Relaxed structures: InAl5Sb6

In InAl5Sb6, one Al atom in 10 (site 3 of 3) was replaced by Zn or Hg. All runs used one cell of 24 atoms, in which the atoms and the lattice relaxed.

InAl5Sb6 (P2), relaxed in PBEsol (VASP):
{"group": "P2", "cell": {"a": 6.229, "b": 6.232, "c": 9.819, "beta": 108.49}, "sites": [["Al", "1c", 0.5, 0.5, 0], ["Al", "2e", 0.169, 0.5, 0.3379], ["Al", "2e", 0.3328, 0, 0.6656], ["In", "1a", 0, 0, 0], ["Sb", "1b", 0, 0.2461, 0.5], ["Sb", "1d", 0.5, 0.7538, 0.5], ["Sb", "2e", 0.1715, 0.7401, 0.8265], ["Sb", "2e", 0.3451, 0.2599, 0.1735]]}

InAl5Sb6 (P2), relaxed in revTPSS (VASP):
{"group": "P2", "cell": {"a": 6.242, "b": 6.245, "c": 9.843, "beta": 108.48}, "sites": [["Al", "1c", 0.5, 0.5, 0], ["Al", "2e", 0.1691, 0.5, 0.3382], ["Al", "2e", 0.3328, 0, 0.6657], ["In", "1a", 0, 0.0001, 0], ["Sb", "1b", 0, 0.2458, 0.5], ["Sb", "1d", 0.5, 0.7542, 0.5], ["Sb", "2e", 0.1717, 0.7396, 0.8262], ["Sb", "2e", 0.3456, 0.2605, 0.1738]]}

Zn substituting for Al (site 3 of 3) in InAl5Sb6 (P2), 1 in 10, relaxed in PBEsol (VASP):
24
Lattice="6.2241 0.0012 6.1877 -6.2246 -0.0016 6.1882 3.11 -9.3236 0.0002" pbc="T T T"
Sb 1.533 -7.668 1.643
Sb 1.607 -1.62 1.605
Al 6.216 -9.318 3.116
Zn 3.113 -6.159 3.096
Al 0.004 -3.158 3.112
Sb 4.694 -7.671 4.544
Sb -1.508 -7.705 4.592
Sb 1.578 -4.69 4.632
Sb -1.612 -1.603 4.58
Sb 4.623 -1.638 4.579
In 3.136 -9.309 6.174
In 9.307 -9.31 6.205
Al -0.003 -6.169 6.186
Al 6.224 -6.241 6.188
Al -3.092 -3.133 6.197
Al 3.091 -3.136 6.178
Sb -1.585 -4.692 7.738
Sb 4.674 -4.666 7.706
Sb 1.497 -7.704 7.787
Sb 1.606 -1.623 7.799
Al 6.228 -9.303 9.26
Al 3.11 -6.174 9.282
Al -0.007 -3.177 9.263
Sb 1.552 -4.668 10.861

Hg substituting for Al (site 3 of 3) in InAl5Sb6 (P2), 1 in 10, relaxed in PBEsol (VASP):
24
Lattice="6.2236 -0.0014 6.2193 -6.2188 0.0014 6.2145 3.1127 -9.4289 0.0012" pbc="T T T"
Sb 1.482 -7.837 1.574
Sb 1.608 -1.639 1.614
Hg 3.116 -6.217 3.121
Al -0.028 -3.157 3.116
Sb 4.764 -7.858 4.633
Sb -1.515 -7.783 4.611
Sb 4.634 -1.691 4.588
Sb -1.628 -1.583 4.587
Sb 1.498 -4.643 4.729
Al 0.003 -6.283 6.218
Al 6.225 -6.285 6.218
Al -3.099 -3.134 6.196
Al 3.104 -3.146 6.237
In 0.016 -0.017 6.232
In 6.209 -0.028 6.203
Sb -1.505 -4.654 7.694
Sb 4.67 -4.72 7.749
Sb 1.51 -7.798 7.834
Sb 1.616 -1.634 7.864
Al 6.204 -9.394 9.316
Al 3.114 -6.245 9.325
Al 0.033 -3.215 9.316
Al -3.082 -0.03 9.335
Sb 1.569 -4.729 10.912

Hg substituting for Al (site 3 of 3) in InAl5Sb6 (P2), 1 in 10, relaxed in revTPSS (VASP):
24
Lattice="6.245 -0.0022 6.2385 -6.2263 0.0013 6.2198 3.1204 -9.4563 0.0053" pbc="T T T"
Sb 1.485 -7.853 1.581
Sb 1.616 -1.647 1.622
Hg 3.13 -6.226 3.135
Al -0.031 -3.167 3.12
Sb 4.789 -7.88 4.647
Sb -1.516 -7.804 4.615
Sb 4.646 -1.703 4.598
Sb -1.631 -1.586 4.588
Sb 1.494 -4.647 4.751
Al 0.009 -6.316 6.232
Al 6.248 -6.31 6.237
Al -3.099 -3.142 6.201
In 0.027 -0.023 6.243
In 6.226 -0.035 6.223
Al 3.117 -3.157 6.256
Sb -1.489 -4.656 7.697
Sb 4.69 -4.736 7.766
Sb 1.523 -7.821 7.855
Sb 1.634 -1.64 7.887
Al 6.23 -9.418 9.34
Al 3.131 -6.261 9.347
Al 0.049 -3.228 9.337
Al -3.078 -0.033 9.351
Sb 1.586 -4.743 10.939
